Ti5S2Se6Te2 (P3m1)

This crystal was derived from Hf5S2Se6Te2 (P3m1; itself made from HfSe2 by substitution) by replacing Hf by Ti.

We optimised the atoms and lattice with plane-wave rVV10 in the DFT code, keeping the symmetry. We then ran the hybrid HSE06 on the result. For comparison we relaxed it with r2SCAN+rVV10.

Computing times, on virtual CPUs of a shared AMD EPYC server
Method | k-points | One run
rVV10 | 9×9×1 | 42 s on 1 CPU
r2SCAN+rVV10 | 9×9×1 | 29 s on 2 CPUs
HSE06 | 9×9×1 | 74 s on 8 CPUs
One run is the wall time to compute the 15-atom cell from scratch, at fixed geometry with those k-points, plus any analysis of its bands, orbitals and charges, which differs between methods.

The formation energy's elemental references include the S8 molecule. HSE06 tends to make a metal's bands too wide and its moments too large, so a GGA is often nearer to measurement. The density of states is a broadened average over interpolated bands, and can be 20% or more from the value at the Fermi level itself. The geometry comes from the rVV10 functional, which tends to make lattice constants too large, by up to about 3%.

Property | rVV10 | HSE06 | r2SCAN+rVV10
Formation energy (eV/atom) | −1.070 | n/a | −1.274
Volume per atom (Å³) | 23.08 | n/a | 22.59
Bulk modulus (GPa) | 36 | n/a | 36
Density of states within 0.4 eV of E_F (states/eV per atom) | 0.48 | 0.26 | 0.37
Shear modulus (GPa) | 21 | n/a | 23

It has no band gap in rVV10, and the states at the Fermi level are mainly Ti d. It has none in HSE06 either.

At 0 K, rVV10 finds no imaginary vibration at the zone centre.

The crystal is trigonal, P3m1 (No. 156), with a = 3.592 Å, c = 30.993 Å. Its sites are S 1a (0, 0, 0.3509), 1c (2/3, 1/3, 0.2569); Se 1c (2/3, 1/3, 0.0506), 1a (0, 0, 0.5414), 1c (2/3, 1/3, 0.4446), 1c (2/3, 1/3, 0.6413), 1a (0, 0, 0.9506), 1c (2/3, 1/3, 0.8542); Te 1a (0, 0, 0.1551), 1a (0, 0, 0.7454); Ti 1b (1/3, 2/3, 0.0006), 1b (1/3, 2/3, 0.2172), 1b (1/3, 2/3, 0.3931), 1b (1/3, 2/3, 0.5912), 1b (1/3, 2/3, 0.8067).